Relaxed structures: AlAu2

Films of AlAu2 with (001) faces were cut to different thicknesses. Each has the bulk's composition, and bare surfaces. The in-plane lattice was held at the bulk's, and all atoms relaxed.

AlAu2 (I4/mmm), relaxed in PBEsol (GPAW) (doubtful):
{"group": "I4/mmm", "cell": {"a": 3.327, "c": 8.834}, "sites": [["Al", "2a", 0, 0, 0], ["Au", "4e", 0, 0, 0.3437]]}

The (001) surface of AlAu2 (I4/mmm), 4.4 Å film, relaxed in PBEsol (GPAW):
3
Lattice="3.3266 0 0 0 3.3266 0 0 0 15.745" pbc="T T F"
Au 0 0 6.463
Al 1.663 1.663 7.873
Au 0 0 9.282

The (001) surface of AlAu2 (I4/mmm), 8.8 Å film, relaxed in PBEsol (GPAW) (doubtful):
6
Lattice="3.3266 0 0 0 3.3266 0 0 0 20.1235" pbc="T T F"
Au 0 0 6.444
Al 1.663 1.663 7.737
Au 0 0 9.258
Au 1.663 1.663 10.865
Al 0 0 12.386
Au 1.663 1.663 13.68

The (001) surface of AlAu2 (I4/mmm), 13.1 Å film, relaxed in PBEsol (GPAW) (doubtful):
9
Lattice="3.3266 0 0 0 3.3266 0 0 0 24.502" pbc="T T F"
Au 0 0 6.423
Al 1.663 1.663 7.718
Au 0 0 9.228
Au 1.663 1.663 10.861
Al 0 0 12.251
Au 1.663 1.663 13.641
Au 0 0 15.274
Al 1.663 1.663 16.784
Au 0 0 18.079

The (001) surface of AlAu2 (I4/mmm), 17.5 Å film, relaxed in PBEsol (GPAW) (doubtful):
12
Lattice="3.3266 0 0 0 3.3266 0 0 0 28.8805" pbc="T T F"
Au 0 0 6.421
Al 1.663 1.663 7.714
Au 0 0 9.22
Au 1.663 1.663 10.853
Al 0 0 12.237
Au 1.663 1.663 13.622
Au 0 0 15.258
Al 1.663 1.663 16.643
Au 0 0 18.028
Au 1.663 1.663 19.66
Al 0 0 21.166
Au 1.663 1.663 22.459
